Relaxed structures: Ru2CuAl3

The outermost plane of Ru on both faces of a (010) film of Ru2CuAl3 was replaced by Co, W or Ir. The film has 12 atoms in its cell. They relaxed, at the in-plane lattice that an earlier step gave it.

A (010) film of Ru2CuAl3, about 12 Å thick ({110} on the underlying cubic axes), relaxed in PBEsol:
12
Lattice="3.0434 0 0 0 4.1196 0 0 0 23.562" pbc="T T F"
Al 1.522 2.06 6.386
Ru 0 0 6.727
Al 1.522 0 8.643
Cu 0 2.06 8.67
Ru 0 0 10.642
Al 1.522 2.06 10.826
Al 1.522 0 12.736
Ru 0 2.06 12.92
Cu 0 0 14.892
Al 1.522 2.06 14.919
Ru 0 2.06 16.835
Al 1.522 0 17.176

A (010) film of Ru2CuAl3, about 12 Å thick ({110} on the underlying cubic axes), relaxed in r2SCAN:
12
Lattice="3.0434 0 0 0 4.1196 0 0 0 23.562" pbc="T T F"
Al 1.522 2.06 6.387
Ru 0 0 6.71
Al 1.522 0 8.631
Cu 0 2.06 8.664
Ru 0 0 10.637
Al 1.522 2.06 10.828
Al 1.522 0 12.734
Ru 0 2.06 12.925
Cu 0 0 14.898
Al 1.522 2.06 14.931
Ru 0 2.06 16.851
Al 1.522 0 17.175

A (010) film of Ru2CuAl3, about 12 Å thick ({110} on the underlying cubic axes), with Co for the outermost Ru, spin-polarized, relaxed in PBEsol:
12
Lattice="3.0434 0 0 0 4.1196 0 0 0 23.7909" pbc="T T F"
Al 1.522 2.06 6.64
Co 0 0 6.942
Al 1.522 0 8.756
Cu 0 2.06 8.803
Ru 0 0 10.755
Al 1.522 2.06 10.943
Al 1.522 0 12.848
Ru 0 2.06 13.036
Cu 0 0 14.988
Al 1.522 2.06 15.035
Co 0 2.06 16.849
Al 1.522 0 17.151

A (010) film of Ru2CuAl3, about 12 Å thick ({110} on the underlying cubic axes), with Co for the outermost Ru, spin-polarized, relaxed in r2SCAN (doubtful):
12
Lattice="3.0434 0 0 0 4.1196 0 0 0 23.7909" pbc="T T F"
Al 1.522 2.06 6.663
Co 0 0 6.835
Al 1.522 0 8.752
Cu 0 2.06 8.797
Ru 0 0 10.756
Al 1.522 2.06 10.94
Al 1.522 0 12.851
Ru 0 2.06 13.035
Cu 0 0 14.994
Al 1.522 2.06 15.039
Co 0 2.06 16.956
Al 1.522 0 17.128

A (010) film of Ru2CuAl3, about 12 Å thick ({110} on the underlying cubic axes), with W for the outermost Ru, relaxed in PBEsol:
12
Lattice="3.0434 0 0 0 4.1196 0 0 0 23.7909" pbc="T T F"
Al 1.522 2.06 6.114
W 0 0 6.699
Cu 0 2.06 8.691
Al 1.522 0 8.807
Ru 0 0 10.779
Al 1.522 2.06 10.914
Al 1.522 0 12.877
Ru 0 2.06 13.012
Al 1.522 2.06 14.984
Cu 0 0 15.1
W 0 2.06 17.091
Al 1.522 0 17.676

A (010) film of Ru2CuAl3, about 12 Å thick ({110} on the underlying cubic axes), with W for the outermost Ru, relaxed in r2SCAN:
12
Lattice="3.0434 0 0 0 4.1196 0 0 0 23.7909" pbc="T T F"
Al 1.522 2.06 6.08
W 0 0 6.678
Cu 0 2.06 8.684
Al 1.522 0 8.797
Ru 0 0 10.774
Al 1.522 2.06 10.916
Al 1.522 0 12.874
Ru 0 2.06 13.017
Al 1.522 2.06 14.994
Cu 0 0 15.107
W 0 2.06 17.113
Al 1.522 0 17.711

A (010) film of Ru2CuAl3, about 12 Å thick ({110} on the underlying cubic axes), with Ir for the outermost Ru, relaxed in PBEsol:
12
Lattice="3.0434 0 0 0 4.1196 0 0 0 23.7909" pbc="T T F"
Al 1.522 2.06 6.438
Ir 0 0 6.809
Al 1.522 0 8.774
Cu 0 2.06 8.79
Ru 0 0 10.76
Al 1.522 2.06 10.932
Al 1.522 0 12.859
Ru 0 2.06 13.031
Cu 0 0 15.001
Al 1.522 2.06 15.017
Ir 0 2.06 16.982
Al 1.522 0 17.353

A (010) film of Ru2CuAl3, about 12 Å thick ({110} on the underlying cubic axes), with Ir for the outermost Ru, relaxed in r2SCAN:
12
Lattice="3.0434 0 0 0 4.1196 0 0 0 23.7909" pbc="T T F"
Al 1.522 2.06 6.433
Ir 0 0 6.795
Al 1.522 0 8.763
Cu 0 2.06 8.786
Ru 0 0 10.755
Al 1.522 2.06 10.933
Al 1.522 0 12.858
Ru 0 2.06 13.036
Cu 0 0 15.005
Al 1.522 2.06 15.028
Ir 0 2.06 16.996
Al 1.522 0 17.358
